Relaxed structures: NbSe2

In NbSe2, every Nb atom was replaced by Mo, Ta or W. Each began in the structure of NbSe2, and the atoms and the lattice relaxed within its symmetry.

NbSe2 (P-3m1), relaxed in vdW-DF-C09 (SIESTA):
{"group": "P-3m1", "cell": {"a": 3.459, "c": 6.229}, "sites": [["Nb", "1a", 0, 0, 0], ["Se", "2d", "1/3", "2/3", 0.2706]]}

MoSe2 (P-3m1), unstable to distortion according to a learned potential, relaxed in r2SCAN+D3(BJ) (VASP):
{"group": "P-3m1", "cell": {"a": 3.302, "c": 6.458}, "sites": [["Mo", "1a", 0, 0, 0], ["Se", "2d", "1/3", "2/3", 0.2606]]}

MoSe2 (P-3m1), unstable to distortion according to a learned potential, relaxed in rev-vdW-DF2 (VASP):
{"group": "P-3m1", "cell": {"a": 3.288, "c": 6.503}, "sites": [["Mo", "1a", 0, 0, 0], ["Se", "2d", "1/3", "2/3", 0.2636]]}

MoSe2 (P-3m1), unstable to distortion according to a learned potential, relaxed in vdW-DF-C09 (SIESTA):
{"group": "P-3m1", "cell": {"a": 3.282, "c": 6.468}, "sites": [["Mo", "1a", 0, 0, 0], ["Se", "2d", "1/3", "2/3", 0.267]]}

TaSe2 (P-3m1), relaxed in vdW-DF-C09 (SIESTA):
{"group": "P-3m1", "cell": {"a": 3.467, "c": 6.219}, "sites": [["Se", "2d", "1/3", "2/3", 0.2688], ["Ta", "1a", 0, 0, 0]]}

WSe2 (P-3m1), unstable to distortion according to a learned potential, relaxed in r2SCAN+D3(BJ) (VASP):
{"group": "P-3m1", "cell": {"a": 3.319, "c": 6.462}, "sites": [["Se", "2d", "1/3", "2/3", 0.2589], ["W", "1a", 0, 0, 0]]}

WSe2 (P-3m1), unstable to distortion according to a learned potential, relaxed in vdW-DF-C09 (SIESTA):
{"group": "P-3m1", "cell": {"a": 3.285, "c": 6.511}, "sites": [["Se", "2d", "1/3", "2/3", 0.2665], ["W", "1a", 0, 0, 0]]}

MoSe2 (P-3m1), held on the lattice of NbSe2, relaxed in r2SCAN+D3(BJ) (VASP):
{"group": "P-3m1", "cell": {"a": 3.481, "c": 6.239}, "sites": [["Mo", "1a", 0, 0, 0], ["Se", "2d", "1/3", "2/3", 0.256]]}

MoSe2 (P-3m1), held on the lattice of NbSe2, relaxed in rev-vdW-DF2 (VASP):
{"group": "P-3m1", "cell": {"a": 3.457, "c": 6.244}, "sites": [["Mo", "1a", 0, 0, 0], ["Se", "2d", "1/3", "2/3", 0.2617]]}

MoSe2 (P-3m1), held on the lattice of NbSe2, relaxed in vdW-DF-C09 (SIESTA):
{"group": "P-3m1", "cell": {"a": 3.459, "c": 6.229}, "sites": [["Mo", "1a", 0, 0, 0], ["Se", "2d", "1/3", "2/3", 0.264]]}
